Relaxed structures: InGaSe2

In InGaSe2, every Se atom was replaced by S or Te. Each began in the structure of InGaSe2, and the atoms and the lattice relaxed within its symmetry.

InGaSe2 (Cm), relaxed in rev-vdW-DF2 (Quantum ESPRESSO):
{"group": "Cm", "cell": {"a": 11.212, "b": 3.967, "c": 4.823, "beta": 109.67}, "sites": [["Ga", "2a", 0.1184, 0, 0.9518], ["In", "2a", 0.3973, 0.5, 0.0423], ["Se", "2a", 0.1524, 0.5, 0.663], ["Se", "2a", 0.3319, 0, 0.3428]]}

InGaSe2 (Cm), relaxed in LDA (VASP):
{"group": "Cm", "cell": {"a": 11.078, "b": 3.912, "c": 4.559, "beta": 110.1}, "sites": [["Ga", "2a", 0.1186, 0, 0.9556], ["In", "2a", 0.3968, 0.5, 0.0362], ["Se", "2a", 0.1501, 0.5, 0.6529], ["Se", "2a", 0.3345, 0, 0.3553]]}

InGaS2 (Cm), relaxed in LDA (VASP):
{"group": "Cm", "cell": {"a": 10.825, "b": 3.727, "c": 4.364, "beta": 110.92}, "sites": [["Ga", "2a", 0.1213, 0, 0.9571], ["In", "2a", 0.3955, 0.5, 0.0332], ["S", "2a", 0.1502, 0.5, 0.6606], ["S", "2a", 0.333, 0, 0.3491]]}

InGaS2 (Cm), relaxed in r2SCAN+rVV10 (VASP):
{"group": "Cm", "cell": {"a": 10.876, "b": 3.751, "c": 4.634, "beta": 110.43}, "sites": [["Ga", "2a", 0.121, 0, 0.9514], ["In", "2a", 0.3966, 0.5, 0.0425], ["S", "2a", 0.1529, 0.5, 0.6753], ["S", "2a", 0.3294, 0, 0.3308]]}

InGaTe2 (Cm), relaxed in rev-vdW-DF2 (Quantum ESPRESSO):
{"group": "Cm", "cell": {"a": 11.752, "b": 4.323, "c": 5.0, "beta": 108.42}, "sites": [["Ga", "2a", 0.115, 0, 0.9555], ["In", "2a", 0.3987, 0.5, 0.0375], ["Te", "2a", 0.1507, 0.5, 0.6519], ["Te", "2a", 0.3356, 0, 0.3551]]}

InGaTe2 (Cm), relaxed in LDA (VASP):
{"group": "Cm", "cell": {"a": 11.606, "b": 4.265, "c": 4.742, "beta": 108.81}, "sites": [["Ga", "2a", 0.1148, 0, 0.958], ["In", "2a", 0.3987, 0.5, 0.0333], ["Te", "2a", 0.1488, 0.5, 0.6435], ["Te", "2a", 0.3377, 0, 0.3653]]}

InGaS2 (Cm), held on the lattice of InGaSe2, relaxed in rev-vdW-DF2 (Quantum ESPRESSO):
{"group": "Cm", "cell": {"a": 11.212, "b": 3.967, "c": 4.823, "beta": 109.68}, "sites": [["Ga", "2a", 0.122, 0, 0.9545], ["In", "2a", 0.3942, 0.5, 0.0401], ["S", "2a", 0.1547, 0.5, 0.695], ["S", "2a", 0.3291, 0, 0.3104]]}

InGaS2 (Cm), held on the lattice of InGaSe2, relaxed in LDA (VASP):
{"group": "Cm", "cell": {"a": 11.078, "b": 3.911, "c": 4.558, "beta": 110.11}, "sites": [["Ga", "2a", 0.1219, 0, 0.9569], ["In", "2a", 0.394, 0.5, 0.0353], ["S", "2a", 0.1529, 0.5, 0.6858], ["S", "2a", 0.3311, 0, 0.3221]]}
